Relaxed structures: Sc3Ni2Ga

In Sc3Ni2Ga, one Ni atom in 8 was replaced by Mn, Co or Cu. All runs used one cell of 24 atoms, in which the atoms and the lattice relaxed.

Sc3Ni2Ga (P4/mmm), relaxed in r2SCAN:
{"group": "P4/mmm", "cell": {"a": 3.201, "c": 9.736}, "sites": [["Ga", "1d", 0.5, 0.5, 0.5], ["Ni", "2h", 0.5, 0.5, 0.1628], ["Sc", "1a", 0, 0, 0], ["Sc", "2g", 0, 0, 0.316]]}

Sc3Ni2Ga (P4/mmm), relaxed in PBEsol:
{"group": "P4/mmm", "cell": {"a": 3.173, "c": 9.673}, "sites": [["Ga", "1d", 0.5, 0.5, 0.5], ["Ni", "2h", 0.5, 0.5, 0.1624], ["Sc", "1a", 0, 0, 0], ["Sc", "2g", 0, 0, 0.3156]]}

Sc3Ni2Ga (P4/mmm), relaxed in r2SCAN+rVV10:
{"group": "P4/mmm", "cell": {"a": 3.191, "c": 9.699}, "sites": [["Ga", "1d", 0.5, 0.5, 0.5], ["Ni", "2h", 0.5, 0.5, 0.1626], ["Sc", "1a", 0, 0, 0], ["Sc", "2g", 0, 0, 0.3161]]}

Sc3Ni2Ga (P4/mmm), relaxed in HSE06:
{"group": "P4/mmm", "cell": {"a": 3.2, "c": 9.831}, "sites": [["Ga", "1d", 0.5, 0.5, 0.5], ["Ni", "2h", 0.5, 0.5, 0.1646], ["Sc", "1a", 0, 0, 0], ["Sc", "2g", 0, 0, 0.3155]]}

Sc3Ni2Ga (P4/mmm), relaxed in HISS:
{"group": "P4/mmm", "cell": {"a": 3.194, "c": 9.813}, "sites": [["Ga", "1d", 0.5, 0.5, 0.5], ["Ni", "2h", 0.5, 0.5, 0.1664], ["Sc", "1a", 0, 0, 0], ["Sc", "2g", 0, 0, 0.3162]]}

Mn substituting for Ni in Sc3Ni2Ga (P4/mmm), 1 in 8, relaxed in r2SCAN:
{"group": "I4mm", "cell": {"a": 6.402, "c": 19.436}, "sites": [["Ga", "2a", 0, 0, 0.003], ["Ga", "2a", 0, 0, 0.4958], ["Ga", "4b", 0, 0.5, 0.0007], ["Mn", "2a", 0, 0, 0.3339], ["Ni", "2a", 0, 0, 0.1684], ["Ni", "2a", 0, 0, 0.672], ["Ni", "2a", 0, 0, 0.828], ["Ni", "4b", 0, 0.5, 0.1661], ["Ni", "4b", 0, 0.5, 0.3319], ["Sc", "8c", 0.2473, 0.2473, 0.5916], ["Sc", "8c", 0.2476, 0.2476, 0.2504], ["Sc", "8c", 0.2488, 0.2488, 0.9083]]}

Mn substituting for Ni in Sc3Ni2Ga (P4/mmm), 1 in 8, relaxed in PBEsol:
{"group": "I4mm", "cell": {"a": 6.347, "c": 19.282}, "sites": [["Ga", "2a", 0, 0, 0.0024], ["Ga", "2a", 0, 0, 0.4963], ["Ga", "4b", 0, 0.5, 0.0005], ["Mn", "2a", 0, 0, 0.3341], ["Ni", "2a", 0, 0, 0.1684], ["Ni", "2a", 0, 0, 0.6718], ["Ni", "2a", 0, 0, 0.8278], ["Ni", "4b", 0, 0.5, 0.1668], ["Ni", "4b", 0, 0.5, 0.3317], ["Sc", "8c", 0.2472, 0.2472, 0.2506], ["Sc", "8c", 0.2477, 0.2477, 0.5918], ["Sc", "8c", 0.2494, 0.2494, 0.908]]}

Mn substituting for Ni in Sc3Ni2Ga (P4/mmm), 1 in 8, relaxed in r2SCAN+rVV10:
{"group": "I4mm", "cell": {"a": 6.382, "c": 19.368}, "sites": [["Ga", "2a", 0, 0, 0.003], ["Ga", "2a", 0, 0, 0.4958], ["Ga", "4b", 0, 0.5, 0.0006], ["Mn", "2a", 0, 0, 0.3338], ["Ni", "2a", 0, 0, 0.1683], ["Ni", "2a", 0, 0, 0.672], ["Ni", "2a", 0, 0, 0.828], ["Ni", "4b", 0, 0.5, 0.1664], ["Ni", "4b", 0, 0.5, 0.3318], ["Sc", "8c", 0.2473, 0.2473, 0.5916], ["Sc", "8c", 0.2476, 0.2476, 0.2504], ["Sc", "8c", 0.2487, 0.2487, 0.9084]]}

Mn substituting for Ni in Sc3Ni2Ga (P4/mmm), 1 in 8, relaxed in HSE06:
{"group": "I4mm", "cell": {"a": 6.408, "c": 19.575}, "sites": [["Ga", "2a", 0, 0, 0.0029], ["Ga", "2a", 0, 0, 0.4957], ["Ga", "4b", 0, 0.5, 0.0007], ["Mn", "2a", 0, 0, 0.333], ["Ni", "2a", 0, 0, 0.1697], ["Ni", "2a", 0, 0, 0.6732], ["Ni", "2a", 0, 0, 0.8282], ["Ni", "4b", 0, 0.5, 0.1631], ["Ni", "4b", 0, 0.5, 0.3336], ["Sc", "8c", 0.2473, 0.2473, 0.5918], ["Sc", "8c", 0.2477, 0.2477, 0.2506], ["Sc", "8c", 0.2488, 0.2488, 0.9083]]}

Mn substituting for Ni in Sc3Ni2Ga (P4/mmm), 1 in 8, relaxed in HISS:
{"group": "I4mm", "cell": {"a": 6.405, "c": 19.526}, "sites": [["Ga", "2a", 0, 0, 0.0034], ["Ga", "2a", 0, 0, 0.4953], ["Ga", "4b", 0, 0.5, 0.0008], ["Mn", "2a", 0, 0, 0.3332], ["Ni", "2a", 0, 0, 0.1692], ["Ni", "2a", 0, 0, 0.6741], ["Ni", "2a", 0, 0, 0.8282], ["Ni", "4b", 0, 0.5, 0.1612], ["Ni", "4b", 0, 0.5, 0.3348], ["Sc", "8c", 0.2471, 0.2471, 0.5916], ["Sc", "8c", 0.2481, 0.2481, 0.2505], ["Sc", "8c", 0.2482, 0.2482, 0.9087]]}

Co substituting for Ni in Sc3Ni2Ga (P4/mmm), 1 in 8, relaxed in r2SCAN:
{"group": "I4mm", "cell": {"a": 6.401, "c": 19.415}, "sites": [["Co", "2a", 0, 0, 0.3322], ["Ga", "2a", 0, 0, 0.4994], ["Ga", "2a", 0, 0, 0.9993], ["Ga", "4b", 0, 0.5, 0.4999], ["Ni", "2a", 0, 0, 0.1707], ["Ni", "2a", 0, 0, 0.6696], ["Ni", "2a", 0, 0, 0.831], ["Ni", "4b", 0, 0.5, 0.168], ["Ni", "4b", 0, 0.5, 0.3313], ["Sc", "8c", 0.249, 0.249, 0.2501], ["Sc", "8c", 0.249, 0.249, 0.4078], ["Sc", "8c", 0.2498, 0.2498, 0.5919]]}

Co substituting for Ni in Sc3Ni2Ga (P4/mmm), 1 in 8, relaxed in PBEsol:
{"group": "I4mm", "cell": {"a": 6.341, "c": 19.3}, "sites": [["Co", "2a", 0, 0, 0.3324], ["Ga", "2a", 0, 0, 0.4997], ["Ga", "2a", 0, 0, 0.9993], ["Ga", "4b", 0, 0.5, 0.4999], ["Ni", "2a", 0, 0, 0.1703], ["Ni", "2a", 0, 0, 0.6694], ["Ni", "2a", 0, 0, 0.8308], ["Ni", "4b", 0, 0.5, 0.1684], ["Ni", "4b", 0, 0.5, 0.331], ["Sc", "8c", 0.2487, 0.2487, 0.4074], ["Sc", "8c", 0.2488, 0.2488, 0.2502], ["Sc", "8c", 0.2499, 0.2499, 0.5922]]}

Co substituting for Ni in Sc3Ni2Ga (P4/mmm), 1 in 8, relaxed in r2SCAN+rVV10:
{"group": "I4mm", "cell": {"a": 6.379, "c": 19.338}, "sites": [["Co", "2a", 0, 0, 0.3322], ["Ga", "2a", 0, 0, 0.4994], ["Ga", "2a", 0, 0, 0.9993], ["Ga", "4b", 0, 0.5, 0.4999], ["Ni", "2a", 0, 0, 0.1705], ["Ni", "2a", 0, 0, 0.6696], ["Ni", "2a", 0, 0, 0.8309], ["Ni", "4b", 0, 0.5, 0.1681], ["Ni", "4b", 0, 0.5, 0.3313], ["Sc", "8c", 0.249, 0.249, 0.2501], ["Sc", "8c", 0.2491, 0.2491, 0.4079], ["Sc", "8c", 0.2498, 0.2498, 0.5918]]}

Co substituting for Ni in Sc3Ni2Ga (P4/mmm), 1 in 8, relaxed in HSE06:
{"group": "I4mm", "cell": {"a": 6.408, "c": 19.499}, "sites": [["Co", "2a", 0, 0, 0.3311], ["Ga", "2a", 0, 0, 0.4992], ["Ga", "2a", 0, 0, 0.9985], ["Ga", "4b", 0, 0.5, 0.4998], ["Ni", "2a", 0, 0, 0.1732], ["Ni", "2a", 0, 0, 0.6704], ["Ni", "2a", 0, 0, 0.832], ["Ni", "4b", 0, 0.5, 0.1655], ["Ni", "4b", 0, 0.5, 0.3334], ["Sc", "8c", 0.249, 0.249, 0.4076], ["Sc", "8c", 0.2491, 0.2491, 0.25], ["Sc", "8c", 0.2498, 0.2498, 0.592]]}

Co substituting for Ni in Sc3Ni2Ga (P4/mmm), 1 in 8, relaxed in HISS:
{"group": "I4mm", "cell": {"a": 6.404, "c": 19.417}, "sites": [["Co", "2a", 0, 0, 0.331], ["Ga", "2a", 0, 0, 0.498], ["Ga", "2a", 0, 0, 0.9983], ["Ga", "4b", 0, 0.5, 0.4997], ["Ni", "2a", 0, 0, 0.1746], ["Ni", "2a", 0, 0, 0.6725], ["Ni", "2a", 0, 0, 0.8318], ["Ni", "4b", 0, 0.5, 0.1626], ["Ni", "4b", 0, 0.5, 0.3358], ["Sc", "8c", 0.249, 0.249, 0.2499], ["Sc", "8c", 0.2495, 0.2495, 0.5915], ["Sc", "8c", 0.2495, 0.2495, 0.408]]}

Cu substituting for Ni in Sc3Ni2Ga (P4/mmm), 1 in 8, relaxed in r2SCAN:
{"group": "I4mm", "cell": {"a": 6.406, "c": 19.58}, "sites": [["Cu", "2a", 0, 0, 0.3335], ["Ga", "2a", 0, 0, 0.0038], ["Ga", "2a", 0, 0, 0.4976], ["Ga", "4b", 0, 0.5, 0.0003], ["Ni", "2a", 0, 0, 0.1632], ["Ni", "2a", 0, 0, 0.6717], ["Ni", "2a", 0, 0, 0.8282], ["Ni", "4b", 0, 0.5, 0.1681], ["Ni", "4b", 0, 0.5, 0.3323], ["Sc", "8c", 0.2457, 0.2457, 0.9089], ["Sc", "8c", 0.2479, 0.2479, 0.5919], ["Sc", "8c", 0.2495, 0.2495, 0.7493]]}

Cu substituting for Ni in Sc3Ni2Ga (P4/mmm), 1 in 8, relaxed in PBEsol:
{"group": "I4mm", "cell": {"a": 6.35, "c": 19.449}, "sites": [["Cu", "2a", 0, 0, 0.3329], ["Ga", "2a", 0, 0, 0.0035], ["Ga", "2a", 0, 0, 0.4978], ["Ga", "4b", 0, 0.5, 0.0003], ["Ni", "2a", 0, 0, 0.1641], ["Ni", "2a", 0, 0, 0.6719], ["Ni", "2a", 0, 0, 0.8281], ["Ni", "4b", 0, 0.5, 0.1683], ["Ni", "4b", 0, 0.5, 0.332], ["Sc", "8c", 0.2458, 0.2458, 0.9087], ["Sc", "8c", 0.2481, 0.2481, 0.5922], ["Sc", "8c", 0.2493, 0.2493, 0.7493]]}

Cu substituting for Ni in Sc3Ni2Ga (P4/mmm), 1 in 8, relaxed in r2SCAN+rVV10:
{"group": "I4mm", "cell": {"a": 6.385, "c": 19.506}, "sites": [["Cu", "2a", 0, 0, 0.3333], ["Ga", "2a", 0, 0, 0.0037], ["Ga", "2a", 0, 0, 0.4976], ["Ga", "4b", 0, 0.5, 0.0003], ["Ni", "2a", 0, 0, 0.1634], ["Ni", "2a", 0, 0, 0.6717], ["Ni", "2a", 0, 0, 0.8282], ["Ni", "4b", 0, 0.5, 0.1682], ["Ni", "4b", 0, 0.5, 0.3321], ["Sc", "8c", 0.2458, 0.2458, 0.9089], ["Sc", "8c", 0.2479, 0.2479, 0.5919], ["Sc", "8c", 0.2495, 0.2495, 0.7493]]}

Cu substituting for Ni in Sc3Ni2Ga (P4/mmm), 1 in 8, relaxed in HSE06:
{"group": "I4mm", "cell": {"a": 6.424, "c": 19.667}, "sites": [["Cu", "2a", 0, 0, 0.3341], ["Ga", "2a", 0, 0, 0.0042], ["Ga", "2a", 0, 0, 0.4973], ["Ga", "4b", 0, 0.5, 0.0003], ["Ni", "2a", 0, 0, 0.1618], ["Ni", "2a", 0, 0, 0.6725], ["Ni", "2a", 0, 0, 0.8274], ["Ni", "4b", 0, 0.5, 0.1661], ["Ni", "4b", 0, 0.5, 0.3345], ["Sc", "8c", 0.245, 0.245, 0.9088], ["Sc", "8c", 0.2478, 0.2478, 0.5922], ["Sc", "8c", 0.249, 0.249, 0.7493]]}

Cu substituting for Ni in Sc3Ni2Ga (P4/mmm), 1 in 8, relaxed in HISS:
{"group": "I4mm", "cell": {"a": 6.413, "c": 19.632}, "sites": [["Cu", "2a", 0, 0, 0.3353], ["Ga", "2a", 0, 0, 0.0048], ["Ga", "2a", 0, 0, 0.4968], ["Ga", "4b", 0, 0.5, 0.0002], ["Ni", "2a", 0, 0, 0.1598], ["Ni", "2a", 0, 0, 0.673], ["Ni", "2a", 0, 0, 0.8266], ["Ni", "4b", 0, 0.5, 0.1643], ["Ni", "4b", 0, 0.5, 0.3367], ["Sc", "8c", 0.2447, 0.2447, 0.9092], ["Sc", "8c", 0.2475, 0.2475, 0.5917], ["Sc", "8c", 0.249, 0.249, 0.7494]]}
